Relaxed structures: YRhH6

In YRhH6, every Y atom was replaced by Al, Sc or Lu. Each began in the structure of YRhH6, and the atoms and the lattice relaxed within its symmetry.

YRhH6 (R-3m), relaxed in BLYP (Quantum ESPRESSO):
{"group": "R-3m", "cell": {"a": 4.48, "c": 12.041}, "sites": [["H", "18h", 0.0122, 0.5061, 0.9133], ["Rh", "3b", 0, 0, 0.5], ["Y", "3a", 0, 0, 0]]}

YRhH6 (R-3m), relaxed in TPSS (VASP):
{"group": "R-3m", "cell": {"a": 4.4, "c": 11.595}, "sites": [["H", "18h", 0.0248, 0.5124, 0.9133], ["Rh", "3b", 0, 0, 0.5], ["Y", "3a", 0, 0, 0]]}

YRhH6 (R-3m), relaxed in MS0 (VASP):
{"group": "R-3m", "cell": {"a": 4.413, "c": 11.734}, "sites": [["H", "18h", 0.0181, 0.509, 0.9128], ["Rh", "3b", 0, 0, 0.5], ["Y", "3a", 0, 0, 0]]}

AlRhH6 (R-3m), unstable to distortion according to a learned potential, relaxed in PBEsol (VASP):
{"group": "R-3m", "cell": {"a": 4.017, "c": 11.249}, "sites": [["Al", "3a", 0, 0, 0], ["H", "18h", 0.0449, 0.5225, 0.9192], ["Rh", "3b", 0, 0, 0.5]]}

AlRhH6 (R-3m), unstable to distortion according to a learned potential, relaxed in MS0 (VASP):
{"group": "R-3m", "cell": {"a": 4.02, "c": 11.466}, "sites": [["Al", "3a", 0, 0, 0], ["H", "18h", 0.037, 0.5185, 0.9195], ["Rh", "3b", 0, 0, 0.5]]}

ScRhH6 (R-3m), relaxed in PBEsol (VASP):
{"group": "R-3m", "cell": {"a": 4.172, "c": 11.203}, "sites": [["H", "18h", 0.0354, 0.5177, 0.918], ["Rh", "3b", 0, 0, 0.5], ["Sc", "3a", 0, 0, 0]]}

ScRhH6 (R-3m), relaxed in BLYP (Quantum ESPRESSO):
{"group": "R-3m", "cell": {"a": 4.259, "c": 11.844}, "sites": [["H", "18h", 0.0205, 0.5103, 0.9182], ["Rh", "3b", 0, 0, 0.5], ["Sc", "3a", 0, 0, 0]]}

ScRhH6 (R-3m), relaxed in MS0 (VASP):
{"group": "R-3m", "cell": {"a": 4.2, "c": 11.534}, "sites": [["H", "18h", 0.027, 0.5135, 0.9174], ["Rh", "3b", 0, 0, 0.5], ["Sc", "3a", 0, 0, 0]]}

LuRhH6 (R-3m), relaxed in r2SCAN (VASP):
{"group": "R-3m", "cell": {"a": 4.339, "c": 11.576}, "sites": [["H", "18h", 0.0216, 0.5108, 0.9139], ["Lu", "3a", 0, 0, 0], ["Rh", "3b", 0, 0, 0.5]]}

LuRhH6 (R-3m), relaxed in TPSS (VASP):
{"group": "R-3m", "cell": {"a": 4.245, "c": 11.315}, "sites": [["H", "18h", 0.0346, 0.5173, 0.9151], ["Lu", "3a", 0, 0, 0], ["Rh", "3b", 0, 0, 0.5]]}

LuRhH6 (R-3m), relaxed in MS0 (VASP):
{"group": "R-3m", "cell": {"a": 4.287, "c": 11.669}, "sites": [["H", "18h", 0.0235, 0.5117, 0.9149], ["Lu", "3a", 0, 0, 0], ["Rh", "3b", 0, 0, 0.5]]}

ScRhH6 (R-3m), held on the lattice of YRhH6, relaxed in r2SCAN (VASP):
{"group": "R-3m", "cell": {"a": 4.422, "c": 11.623}, "sites": [["H", "18h", 0.0129, 0.5065, 0.9162], ["Rh", "3b", 0, 0, 0.5], ["Sc", "3a", 0, 0, 0]]}

ScRhH6 (R-3m), held on the lattice of YRhH6, relaxed in PBEsol (VASP):
{"group": "R-3m", "cell": {"a": 4.384, "c": 11.339}, "sites": [["H", "18h", 0.0215, 0.5108, 0.9169], ["Rh", "3b", 0, 0, 0.5], ["Sc", "3a", 0, 0, 0]]}

ScRhH6 (R-3m), held on the lattice of YRhH6, relaxed in MS0 (VASP):
{"group": "R-3m", "cell": {"a": 4.413, "c": 11.733}, "sites": [["H", "18h", 0.0135, 0.5067, 0.9162], ["Rh", "3b", 0, 0, 0.5], ["Sc", "3a", 0, 0, 0]]}
